Relaxed structures: Pt2Ni2GeSi

In Pt2Ni2GeSi, a fraction x of the Pt atoms was replaced by Pd. Every composition used one cell of 12 atoms with 4 of these sites, and the atoms and the lattice relaxed.

Pt2Ni2GeSi (P4mm), relaxed in optPBE-vdW (VASP):
{"group": "P4mm", "cell": {"a": 3.643, "c": 6.182}, "sites": [["Ge", "1a", 0, 0, 0.7459], ["Ni", "2c", 0, 0.5, 0.0004], ["Pt", "1a", 0, 0, 0.3448], ["Pt", "1b", 0.5, 0.5, 0.6197], ["Si", "1b", 0.5, 0.5, 0.2359]]}

PdPt3Ni4Ge2Si2 (I4mm), relaxed in PBEsol (our DFT code):
{"group": "I4mm", "cell": {"a": 5.047, "c": 12.194}, "sites": [["Ge", "2a", 0, 0, 0.3723], ["Ge", "2a", 0, 0, 0.8733], ["Ni", "8c", 0.25, 0.25, 0.4998], ["Pd", "2a", 0, 0, 0.1731], ["Pt", "2a", 0, 0, 0.6728], ["Pt", "4b", 0, 0.5, 0.3105], ["Si", "4b", 0, 0.5, 0.1176]]}

PdPt3Ni4Ge2Si2 (I4mm), relaxed in r2SCAN+rVV10 (our DFT code):
{"group": "I4mm", "cell": {"a": 5.056, "c": 12.171}, "sites": [["Ge", "2a", 0, 0, 0.3727], ["Ge", "2a", 0, 0, 0.8735], ["Ni", "8c", 0.25, 0.25, 0.9998], ["Pd", "2a", 0, 0, 0.1731], ["Pt", "2a", 0, 0, 0.6728], ["Pt", "4b", 0, 0.5, 0.3104], ["Si", "4b", 0, 0.5, 0.1173]]}

PdPtNi2GeSi (P4mm), relaxed in PBEsol (our DFT code):
{"group": "P4mm", "cell": {"a": 3.557, "c": 6.116}, "sites": [["Ge", "1a", 0, 0, 0.7464], ["Ni", "2c", 0, 0.5, 0.9994], ["Pd", "1b", 0.5, 0.5, 0.6204], ["Pt", "1a", 0, 0, 0.345], ["Si", "1b", 0.5, 0.5, 0.2363]]}

PdPtNi2GeSi (P4mm), relaxed in optPBE-vdW (VASP):
{"group": "P4mm", "cell": {"a": 3.624, "c": 6.213}, "sites": [["Ge", "1b", 0.5, 0.5, 0.7468], ["Ni", "2c", 0, 0.5, 0.9998], ["Pd", "1a", 0, 0, 0.6193], ["Pt", "1b", 0.5, 0.5, 0.3454], ["Si", "1a", 0, 0, 0.2358]]}

PdPtNi2GeSi (P4mm), relaxed in r2SCAN+rVV10 (our DFT code):
{"group": "P4mm", "cell": {"a": 3.564, "c": 6.106}, "sites": [["Ge", "1b", 0.5, 0.5, 0.7473], ["Ni", "2c", 0, 0.5, 0.9995], ["Pd", "1a", 0, 0, 0.62], ["Pt", "1b", 0.5, 0.5, 0.345], ["Si", "1a", 0, 0, 0.2356]]}

PdPtNi2GeSi (P4mm), relaxed in HSE06 (our DFT code):
{"group": "P4mm", "cell": {"a": 3.561, "c": 6.117}, "sites": [["Ge", "1b", 0.5, 0.5, 0.7485], ["Ni", "2c", 0, 0.5, 0], ["Pd", "1a", 0, 0, 0.6179], ["Pt", "1b", 0.5, 0.5, 0.3463], ["Si", "1a", 0, 0, 0.2342]]}

Pd3PtNi4Ge2Si2 (I4mm), relaxed in PBEsol (our DFT code):
{"group": "I4mm", "cell": {"a": 5.026, "c": 12.236}, "sites": [["Ge", "4b", 0, 0.5, 0.373], ["Ni", "8c", 0.2499, 0.2499, 0.4997], ["Pd", "2a", 0, 0, 0.3103], ["Pd", "4b", 0, 0.5, 0.1736], ["Pt", "2a", 0, 0, 0.8101], ["Si", "2a", 0, 0, 0.117], ["Si", "2a", 0, 0, 0.6173]]}

Pd3PtNi4Ge2Si2 (I4mm), relaxed in r2SCAN+rVV10 (our DFT code):
{"group": "I4mm", "cell": {"a": 5.038, "c": 12.217}, "sites": [["Ge", "4b", 0, 0.5, 0.3735], ["Ni", "8c", 0.2498, 0.2498, 0.4998], ["Pd", "2a", 0, 0, 0.31], ["Pd", "4b", 0, 0.5, 0.1736], ["Pt", "2a", 0, 0, 0.8101], ["Si", "2a", 0, 0, 0.1163], ["Si", "2a", 0, 0, 0.617]]}

Pd2Ni2GeSi (P4mm), relaxed in optPBE-vdW (VASP):
{"group": "P4mm", "cell": {"a": 3.616, "c": 6.232}, "sites": [["Ge", "1b", 0.5, 0.5, 0.7477], ["Ni", "2c", 0, 0.5, 0], ["Pd", "1a", 0, 0, 0.6183], ["Pd", "1b", 0.5, 0.5, 0.3479], ["Si", "1a", 0, 0, 0.233]]}
